Relaxed structures: Ba2ZrTiO6

In Ba2ZrTiO6, a fraction x of the Ba atoms was replaced by Sr. Every composition used one cell of 10 atoms with 2 of these sites, and the atoms and the lattice relaxed.

Ba2ZrTiO6 (Fm-3m), relaxed in WC (ABINIT):
{"group": "Fm-3m", "cell": {"a": 8.151}, "sites": [["Ba", "8c", 0.25, 0.25, 0.25], ["O", "24e", 0, 0, 0.2573], ["Ti", "4b", 0, 0, 0.5], ["Zr", "4a", 0, 0, 0]]}

BaSrZrTiO6 (F-43m), relaxed in WC (ABINIT):
{"group": "F-43m", "cell": {"a": 8.086}, "sites": [["Ba", "4c", 0.25, 0.25, 0.25], ["O", "24f", 0, 0, 0.2574], ["Sr", "4d", 0.25, 0.25, 0.75], ["Ti", "4b", 0, 0, 0.5], ["Zr", "4a", 0, 0, 0]]}

BaSrZrTiO6 (F-43m), relaxed in PBE (CP2K):
{"group": "F-43m", "cell": {"a": 8.209}, "sites": [["Ba", "4d", 0.25, 0.25, 0.75], ["O", "24f", 0, 0, 0.2572], ["Sr", "4c", 0.25, 0.25, 0.25], ["Ti", "4b", 0, 0, 0.5], ["Zr", "4a", 0, 0, 0]]}

Sr2ZrTiO6 (Fm-3m), unstable to distortion according to a learned potential, relaxed in WC (ABINIT):
{"group": "Fm-3m", "cell": {"a": 8.015}, "sites": [["O", "24e", 0, 0, 0.2574], ["Sr", "8c", 0.25, 0.25, 0.25], ["Ti", "4b", 0, 0, 0.5], ["Zr", "4a", 0, 0, 0]]}

Sr2ZrTiO6 (Fm-3m), unstable to distortion according to a learned potential, relaxed in PBE (CP2K):
{"group": "Fm-3m", "cell": {"a": 8.131}, "sites": [["O", "24e", 0, 0, 0.2573], ["Sr", "8c", 0.25, 0.25, 0.25], ["Ti", "4b", 0, 0, 0.5], ["Zr", "4a", 0, 0, 0]]}
